Computed properties of Na3ZnF6 (C2/m)

This crystal was modelled from K3ZnF6 (P-1) by replacing K by Na.

Structure relaxed by PBEsol in a DFT program. Relaxed separately: the hybrid HSE06 and the machine-learned potential PET-MAD-S 1.6.

Computing times, on virtual CPUs of a shared AMD EPYC server
Method | k-points | One run
PBEsol | 6×6×6 | 47 s on 1 CPU
r2SCAN | 6×6×6 | 43 s on 1 CPU
HSE06 | 6×6×6 | 69 s on 4 CPUs
PET-MAD-S 1.6 | n/a | under 1 s on 1 CPU
One run is the wall time to compute the 10-atom cell from scratch, at fixed geometry with those k-points, plus any analysis of its bands, orbitals and charges, which differs between methods.

HSE06 tends to make a metal's bands too wide and its moments too large, so a GGA is often nearer to measurement. The density of states is a broadened average over interpolated bands, and can be 20% or more from the value at the Fermi level itself. A review of the runs doubts the density of states from HSE06, as this method may have relaxed the cell to another structure than the given one. A review of the runs doubts the density of states from HSE06, as the average over energy may be far from the value at the Fermi level itself, and can even change the other way.

The crystal is monoclinic (C2/m). Its primitive cell in fractional coordinates:
a, b, c = 5.6, 5.6, 5.613 Å; α, β, γ = 61.53°, 61.54°, 60.6°
F 0.188 0.6677 0.3451
F 0.812 0.3323 0.6549
F 0.2779 0.2779 0.8522
F 0.7221 0.7221 0.1478
F 0.3324 0.812 0.6549
F 0.6676 0.188 0.3451
Na 0 0 0
Na 0.247 0.2469 0.2842
Na 0.753 0.7531 0.7158
Zn 0.5 0.5 0.5

Formation energy (eV/atom): PBEsol gives −2.325, HSE06 gives −2.329, PET-MAD-S 1.6 gives −2.584
Volume per atom (Å³): PBEsol gives 12.79, HSE06 gives 12.92, PET-MAD-S 1.6 gives 12.49
Bulk modulus (GPa): PBEsol gives 47, PET-MAD-S 1.6 gives 52
Density of states at E_F (states/eV per atom): PBEsol gives 0.98, HSE06 gives 0.50
Shear modulus (GPa): PBEsol gives 16, PET-MAD-S 1.6 gives 20
Debye temperature from elasticity (K): PBEsol gives 320, PET-MAD-S 1.6 gives 350

It has no band gap in PBEsol, and the states at the Fermi level are mainly F p and Zn d. It has none in HSE06 either.

At 0 K, PBEsol finds no imaginary vibration at the zone centre, though PET-MAD-S 1.6 finds it unstable, with imaginary vibration in a supercell of 80 atoms (down to 81i cm⁻¹).